Crystal record: Mn3Ru2Ge3 (Cmcm)

The starting structure is that of Sc3Co2Ge3 (Cmcm), with Sc replaced by Mn, and Co replaced by Ru.

Method
VASP relaxed the atoms and the lattice in PBE, with PBE PAW potentials (Mn_pv, Ge_d, Ru_pv), a 520 eV cutoff, Gaussian smearing of 0.1 eV and 7×7×2 k-points along the computed cell's own vectors. The spins are collinear and spin–orbit coupling is left out, so no moment has an orbital part. An atom's moment is the part within a sphere round it, so the atoms' moments needn't add up to the cell's. In a test, such moments on V to Ni lay typically 0.2 to 0.4 μB from measured ordered moments. In a test, a search of spin orders like the one below ended with antiparallel spins for three in four known antiferromagnets, and with parallel ones for seven in eight ferromagnets.

Computing times, on virtual CPUs of a shared server
Method | k-points | Work | Runs | Total CPU time
PBE (VASP) | 7×7×2 | 1 cell of 16 atoms, relaxed | 7 | 5.4 h
A total includes any relaxation, mostly from another method's geometry, and further runs for band edges, spin states, other properties or references, whose cells and meshes can differ.

The PBE formation energy is against the pure elements, each relaxed by the same method, and has no fitted corrections. In a test on known compounds, such values lay typically 0.05 eV per atom from measured enthalpies, and over 0.18 in one case of ten. It doesn't show whether the crystal is stable against other compounds.

Structure
The crystal is orthorhombic (Cmcm). Its 16-atom cell in POSCAR format:
Mn3Ru2Ge3
1.0
1.9897 -5.1015 0
1.9897 5.1015 0
0 0 12.2558
Mn Ge Ru
6 6 4
Direct
0.5675 0.4325 0.3962
0.4325 0.5675 0.6038
0.4325 0.5675 0.8962
0.5675 0.4325 0.1038
0.7933 0.2067 0.25
0.2067 0.7933 0.75
0.8975 0.1025 0.4387
0.1025 0.8975 0.5613
0.1025 0.8975 0.9387
0.8975 0.1025 0.0613
0.1232 0.8768 0.25
0.8768 0.1232 0.75
0.2697 0.7303 0.4119
0.7303 0.2697 0.5881
0.7303 0.2697 0.9119
0.2697 0.7303 0.0881

Spin moments in μB, in the same order of atoms:
PBE: 3.52 −3.52 −3.52 3.52 3.44 −3.44 −0.05 0.05 0.05 −0.05 −0.13 0.13 0.00 0.00 0.00 0.00

Results
Net spin moment of the 16-atom cell: PBE gives 0.00 μB
Formation energy: PBE gives 0.002 eV/atom
Volume: PBE gives 15.55 Å³ per atom

In PBE the state given has antiparallel spins that cancel, and no gap or one of under 0.1 eV. Its spins started with sizes of 4 μB on Mn. The crystal was first relaxed from a start with parallel spins, and two other patterns of signs were then tried at that geometry. The lower lay 12 meV per atom of Mn below the first state, so it was relaxed in its turn and is the one given. The first had parallel spins, with a net moment of 21.57 μB for this cell. An order that wasn't tried may lie lower. The relaxation kept the symmetry of the atoms and their starting spins. Any distortions of under 0.02 Å were then averaged out.